Relaxed structures: Ga4Al2N3P3

Biaxial strain was applied to Ga4Al2N3P3 in the (0001) plane. Positive strain is tensile. Indices refer to the conventional cell of the ordered crystal (P3m1). The atoms and the rest of the lattice relaxed, so that the only stress is the imposed one.

Ga4Al2N3P3 (P3m1), -1% biaxial strain in the (0001) plane, relaxed in PBEsol (VASP):
{"group": "P3m1", "cell": {"a": 3.445, "c": 17.4}, "sites": [["Al", "1a", 0, 0, 0.478], ["Al", "1c", "2/3", "1/3", 0.0052], ["Ga", "1a", 0, 0, 0.1455], ["Ga", "1a", 0, 0, 0.8645], ["Ga", "1c", "2/3", "1/3", 0.3387], ["Ga", "1c", "2/3", "1/3", 0.673], ["N", "1a", 0, 0, 0.9774], ["N", "1c", "2/3", "1/3", 0.1137], ["N", "1c", "2/3", "1/3", 0.4522], ["P", "1a", 0, 0, 0.281], ["P", "1a", 0, 0, 0.6147], ["P", "1c", "2/3", "1/3", 0.8061]]}

Ga4Al2N3P3 (P3m1), +1% biaxial strain in the (0001) plane, relaxed in PBEsol (VASP):
{"group": "P3m1", "cell": {"a": 3.515, "c": 17.217}, "sites": [["Al", "1a", 0, 0, 0.4779], ["Al", "1c", "2/3", "1/3", 0.0047], ["Ga", "1a", 0, 0, 0.1447], ["Ga", "1a", 0, 0, 0.8636], ["Ga", "1c", "2/3", "1/3", 0.3379], ["Ga", "1c", "2/3", "1/3", 0.6718], ["N", "1a", 0, 0, 0.9779], ["N", "1c", "2/3", "1/3", 0.1141], ["N", "1c", "2/3", "1/3", 0.4525], ["P", "1a", 0, 0, 0.2819], ["P", "1a", 0, 0, 0.6159], ["P", "1c", "2/3", "1/3", 0.8071]]}

Ga4Al2N3P3 (P3m1), +2% biaxial strain in the (0001) plane, relaxed in PBEsol (VASP):
{"group": "P3m1", "cell": {"a": 3.55, "c": 17.13}, "sites": [["Al", "1a", 0, 0, 0.4776], ["Al", "1c", "2/3", "1/3", 0.0045], ["Ga", "1a", 0, 0, 0.1442], ["Ga", "1a", 0, 0, 0.8632], ["Ga", "1c", "2/3", "1/3", 0.3374], ["Ga", "1c", "2/3", "1/3", 0.6713], ["N", "1a", 0, 0, 0.9782], ["N", "1c", "2/3", "1/3", 0.1143], ["N", "1c", "2/3", "1/3", 0.4526], ["P", "1a", 0, 0, 0.2824], ["P", "1a", 0, 0, 0.6165], ["P", "1c", "2/3", "1/3", 0.8077]]}

Ga4Al2N3P3 (P3m1), +2% biaxial strain in the (0001) plane, other dimensions held, relaxed in PBEsol (VASP):
{"group": "P3m1", "cell": {"a": 3.55, "c": 17.31}, "sites": [["Al", "1a", 0, 0, 0.478], ["Al", "1c", "2/3", "1/3", 0.0047], ["Ga", "1a", 0, 0, 0.1446], ["Ga", "1a", 0, 0, 0.8634], ["Ga", "1c", "2/3", "1/3", 0.3376], ["Ga", "1c", "2/3", "1/3", 0.6716], ["N", "1a", 0, 0, 0.9777], ["N", "1c", "2/3", "1/3", 0.114], ["N", "1c", "2/3", "1/3", 0.4522], ["P", "1a", 0, 0, 0.2823], ["P", "1a", 0, 0, 0.6164], ["P", "1c", "2/3", "1/3", 0.8075]]}
